Relaxed structures: Cs3AlF6

A uniaxial stress strained Cs3AlF6 along [110]. Positive strain is tensile. The atoms and the rest of the lattice relaxed, so that the only stress is the imposed one.

Cs3AlF6 (Fm-3m), relaxed in PBEsol:
{"group": "Fm-3m", "cell": {"a": 9.219}, "sites": [["Al", "4a", 0, 0, 0], ["Cs", "4b", 0, 0, 0.5], ["Cs", "8c", 0.25, 0.25, 0.25], ["F", "24e", 0, 0, 0.1981]]}

Cs3AlF6 (Fm-3m), -1% uniaxial strain along [110], relaxed in PBEsol:
{"group": "Immm", "cell": {"a": 6.454, "b": 6.575, "c": 9.225}, "sites": [["Al", "2a", 0, 0, 0], ["Cs", "2c", 0, 0, 0.5], ["Cs", "4j", 0, 0.5, 0.2527], ["F", "4i", 0, 0, 0.1981], ["F", "8n", 0.2002, 0.1962, 0]]}

Cs3AlF6 (Fm-3m), -1% uniaxial strain along [110], relaxed in r2SCAN:
{"group": "Immm", "cell": {"a": 6.486, "b": 6.601, "c": 9.272}, "sites": [["Al", "2a", 0, 0, 0], ["Cs", "2c", 0, 0, 0.5], ["Cs", "4j", 0, 0.5, 0.2519], ["F", "4i", 0, 0, 0.1963], ["F", "8n", 0.1983, 0.1947, 0]]}

Cs3AlF6 (Fm-3m), -0.5% uniaxial strain along [110], relaxed in PBEsol:
{"group": "Immm", "cell": {"a": 6.486, "b": 6.546, "c": 9.222}, "sites": [["Al", "2a", 0, 0, 0], ["Cs", "2c", 0, 0, 0.5], ["Cs", "4j", 0, 0.5, 0.2512], ["F", "4i", 0, 0, 0.1981], ["F", "8n", 0.1992, 0.1972, 0]]}

Cs3AlF6 (Fm-3m), -0.5% uniaxial strain along [110], relaxed in r2SCAN:
{"group": "Immm", "cell": {"a": 6.518, "b": 6.576, "c": 9.268}, "sites": [["Al", "2a", 0, 0, 0], ["Cs", "2c", 0, 0, 0.5], ["Cs", "4j", 0, 0.5, 0.2509], ["F", "4i", 0, 0, 0.1963], ["F", "8n", 0.1973, 0.1955, 0]]}

Cs3AlF6 (Fm-3m), +0.5% uniaxial strain along [110], relaxed in PBEsol:
{"group": "Immm", "cell": {"a": 6.492, "b": 6.552, "c": 9.217}, "sites": [["Al", "2a", 0, 0, 0], ["Cs", "2c", 0, 0, 0.5], ["Cs", "4j", 0, 0.5, 0.2512], ["F", "4i", 0, 0, 0.1982], ["F", "8n", 0.1991, 0.1971, 0]]}

Cs3AlF6 (Fm-3m), +0.5% uniaxial strain along [110], relaxed in r2SCAN:
{"group": "Immm", "cell": {"a": 6.527, "b": 6.584, "c": 9.263}, "sites": [["Al", "2a", 0, 0, 0], ["Cs", "2c", 0, 0, 0.5], ["Cs", "4j", 0, 0.5, 0.251], ["F", "4i", 0, 0, 0.1963], ["F", "8n", 0.1971, 0.1954, 0]]}

Cs3AlF6 (Fm-3m), +1% uniaxial strain along [110], relaxed in PBEsol:
{"group": "Immm", "cell": {"a": 6.465, "b": 6.584, "c": 9.217}, "sites": [["Al", "2a", 0, 0, 0], ["Cs", "2c", 0, 0, 0.5], ["Cs", "4j", 0, 0.5, 0.2528], ["F", "4i", 0, 0, 0.1981], ["F", "8n", 0.2, 0.1961, 0]]}

Cs3AlF6 (Fm-3m), +1% uniaxial strain along [110], relaxed in r2SCAN:
{"group": "Immm", "cell": {"a": 6.502, "b": 6.617, "c": 9.261}, "sites": [["Al", "2a", 0, 0, 0], ["Cs", "2c", 0, 0, 0.5], ["Cs", "4j", 0, 0.5, 0.252], ["F", "4i", 0, 0, 0.1964], ["F", "8n", 0.198, 0.1944, 0]]}

Cs3AlF6 (Fm-3m), +1% uniaxial strain along [110], other dimensions held, relaxed in PBEsol:
{"group": "Immm", "cell": {"a": 6.519, "b": 6.584, "c": 9.219}, "sites": [["Al", "2a", 0, 0, 0], ["Cs", "2c", 0, 0, 0.5], ["Cs", "4j", 0, 0.5, 0.2515], ["F", "4i", 0, 0, 0.1981], ["F", "8n", 0.1986, 0.1965, 0]]}

Cs3AlF6 (Fm-3m), +1% uniaxial strain along [110], other dimensions held, relaxed in r2SCAN:
{"group": "Immm", "cell": {"a": 6.551, "b": 6.617, "c": 9.265}, "sites": [["Al", "2a", 0, 0, 0], ["Cs", "2c", 0, 0, 0.5], ["Cs", "4j", 0, 0.5, 0.2513], ["F", "4i", 0, 0, 0.1963], ["F", "8n", 0.1968, 0.1948, 0]]}
